ZrTi3S5O3 (Amm2)

This crystal was built from ZrTi3O8 (Cmmm; itself made from TiO2 by substitution) by replacing 62.5% of the O by S in an ordered pattern.

The geometry is from PBE (Quantum ESPRESSO, 40 Ry cutoff) under symmetry constraints. Values from the machine-learned potential MACE-MPA-0+D3(BJ) and PBEsol (VASP) follow a separate relaxation.

Computing times, on virtual CPUs of a shared server
Method | k-points | One run
PBE (Quantum ESPRESSO) | 6×6×5 | 3.1 min on 8 CPUs
PBEsol (VASP) | 6×6×5 | not given
r2SCAN+rVV10 (VASP) | 6×6×5 | not given
MACE-MPA-0+D3(BJ) | n/a | under 1 s on 1 CPU
One run is the wall time to compute the 12-atom cell from scratch, at fixed geometry with those k-points, plus any analysis of its bands, orbitals and charges, which differs between methods.

A machine-learned potential finds that this structure, once disturbed, distorts and gains at least 47 meV per atom. The formation energy's elemental references include the S8 molecule.

Formation energy (eV/atom): PBE gives −1.830, MACE-MPA-0+D3(BJ) gives −1.951, PBEsol gives −1.881
Volume per atom (Å³): PBE gives 17.97, MACE-MPA-0+D3(BJ) gives 16.96, PBEsol gives 17.03

It has no band gap in PBE.

At 0 K, MACE-MPA-0+D3(BJ) finds it unstable, with imaginary vibration at the zone centre (down to 129i cm⁻¹).

The crystal is orthorhombic, Amm2 (No. 38), with a = 6.590 Å, b = 8.350 Å, c = 7.837 Å. Its sites are S 2a (0, 0, 0.311), 8f (0.263, 0.203, 0.009); O 2a (0, 0, 0.678), 2b (1/2, 0, 0.386), 2b (1/2, 0, 0.703); Ti 4c (0.263, 0, 0.511), 2b (1/2, 0, 0.934); Zr 2a (0, 0, 0.931). Zr has 1 O at 1.98 and 4 S at 2.50 Å.